Relaxed structures: CaAu2Ge2

In CaAu2Ge2, a fraction x of the Ge atoms was replaced by Si. Every composition used one cell of 15 atoms with 6 of these sites, and the atoms and the lattice relaxed.

CaAu2Ge2 (Fmmm), relaxed in PBEsol (GPAW):
{"group": "Fmmm", "cell": {"a": 6.241, "b": 6.293, "c": 10.301}, "sites": [["Au", "8f", 0.25, 0.25, 0.25], ["Ca", "4a", 0, 0, 0], ["Ge", "8i", 0, 0, 0.3817]]}

CaAu2SiGe (Fmm2), relaxed in PBEsol (GPAW):
{"group": "Fmm2", "cell": {"a": 6.159, "b": 6.196, "c": 10.176}, "sites": [["Au", "8b", 0.25, 0.25, 0.2445], ["Ca", "4a", 0, 0, 0.0001], ["Ge", "4a", 0, 0, 0.3888], ["Si", "4a", 0, 0, 0.622]]}

CaAu2Si2 (Fmmm), relaxed in PBEsol (GPAW):
{"group": "Fmmm", "cell": {"a": 6.079, "b": 6.124, "c": 10.033}, "sites": [["Au", "8f", 0.25, 0.25, 0.25], ["Ca", "4a", 0, 0, 0], ["Si", "8i", 0, 0, 0.385]]}
